Relaxed structures: Cu2InAlO4

One point defect at a time was put into strained Cu2InAlO4: O vacancy (next to 1 Al and 1 Cu); In-on-Al antisite. The perfect cell has 32 atoms. Its lattice was held, and the atoms relaxed.

Cu2InAlO4 (P2/m), under -0.8% of biaxial strain in the (001) plane ({0001} on the underlying hexagonal axes), relaxed in PBE (GPAW):
{"group": "P2/m", "cell": {"a": 5.431, "b": 3.079, "c": 6.074, "beta": 107.75}, "sites": [["Al", "1f", 0, 0.5, 0.5], ["Cu", "1a", 0, 0, 0], ["Cu", "1e", 0.5, 0.5, 0], ["In", "1g", 0.5, 0, 0.5], ["O", "2m", 0.0816, 0, 0.3247], ["O", "2n", 0.3585, 0.5, 0.6783]]}

A neutral O vacancy (next to 1 Al and 1 Cu) in Cu2InAlO4 (P2/m), under -0.8% of biaxial strain in the (001) plane ({0001} on the underlying hexagonal axes), 32-atom cell, relaxed in PBE (GPAW):
31
Lattice="-3.5743 0 -5.7883 5.4309 6.157 0.0045 5.4309 -6.157 0.0045" pbc="T T T"
Cu -0.84 1.539 -5.778
Cu 1.969 -3.134 -5.737
Cu 4.521 -1.672 -5.727
Cu -0.91 -1.406 -5.732
Cu -3.462 0.056 -5.741
O 4.659 1.539 -4.126
O 1.722 -3.135 -3.855
O -0.739 -1.442 -3.854
O 1.679 -0.015 -3.948
O 7.153 0.057 -3.851
O -0.697 1.539 -3.897
O 1.679 3.093 -3.948
O 4.692 -1.637 -3.85
Al 6.2 1.539 -3.093
In 3.618 -0.025 -2.974
In 3.618 3.103 -2.974
Al 0.912 -1.53 -2.883
Al 6.343 -1.549 -2.879
Al 0.935 1.539 -2.911
In 3.611 -3.203 -2.586
In 9.042 0.124 -2.581
O 5.585 0.069 -1.929
O 2.591 1.539 -1.897
O 5.585 3.009 -1.929
O 5.678 -3.074 -1.832
O 7.954 -1.563 -1.82
O 2.523 -1.516 -1.824
O 0.248 -0.005 -1.836
Cu 8.435 1.539 -0.32
Cu 5.379 0.052 -0.046
Cu 5.379 3.026 -0.046

A neutral In-on-Al antisite in Cu2InAlO4 (P2/m), under -0.8% of biaxial strain in the (001) plane ({0001} on the underlying hexagonal axes), 32-atom cell, relaxed in PBE (GPAW):
{"group": "C2/m", "cell": {"a": 10.862, "b": 12.314, "c": 6.803, "beta": 121.74}, "sites": [["Al", "2d", 0, 0.5, 0.5], ["Al", "4h", 0, 0.2547, 0.5], ["Cu", "2a", 0, 0, 0], ["Cu", "2b", 0, 0.5, 0], ["Cu", "4g", 0, 0.2492, 0], ["Cu", "8j", 0.2447, 0.3679, 0.9947], ["In", "2c", 0, 0, 0.5], ["In", "8j", 0.2444, 0.3728, 0.4952], ["O", "4i", 0.0888, 0.5, 0.319], ["O", "4i", 0.1086, 0, 0.3161], ["O", "8j", 0.0883, 0.2482, 0.3193], ["O", "8j", 0.1261, 0.3769, 0.6728], ["O", "8j", 0.1383, 0.1399, 0.6839]]}
